Computed properties of ScInBN3 (C2/m)

This crystal was derived from ScInAlN3 (C2/m; itself made from ScN by substitution) by replacing Al by B.

The geometry is from LDA (Quantum ESPRESSO, 50 Ry cutoff) under symmetry constraints. Values from the machine-learned potential PET-OMat-S follow a separate relaxation.

Computing times, on virtual CPUs of a shared server
Method | k-points | One run
LDA (Quantum ESPRESSO) | 8×4×8 | 2.2 min on 8 CPUs
PET-OMat-S | n/a | under 1 s on 1 CPU
One run is the wall time to compute the 12-atom cell from scratch, at fixed geometry with those k-points, plus any analysis of its bands, orbitals and charges, which differs between methods.

An atom moved by 1.2 Å as the cell relaxed, so its bonds may not be those that it was built with. The cell's proportions changed by 50% as it relaxed. A machine-learned potential finds that this structure, once disturbed, distorts and gains at least 311 meV per atom.

Monoclinic, C2/m (No. 12), with a = 13.101 Å, b = 3.121 Å, c = 7.831 Å, β = 118.8°
N 4i (0.1026, 0, 0.659), 4i (0.1769, 0, 0.080), 4i (0.5146, 0, 0.108)
B 2a (0, 0, 0), 2c (0, 0, 1/2)
Sc 4i (0.3600, 0, 0.135)
In 4i (0.2851, 0, 0.690)

Sc has 6 N at 2.13 to 2.22 Å; In has 4 N at 2.25 to 2.32 Å.

At 0 K, PET-OMat-S finds it unstable, with imaginary vibration at the zone centre (down to 655i cm⁻¹).

Formation energy (eV/atom): LDA gives −0.614, PET-OMat-S gives −0.362
Volume per atom (Å³): LDA gives 11.69, PET-OMat-S gives 12.53

It has no band gap in LDA.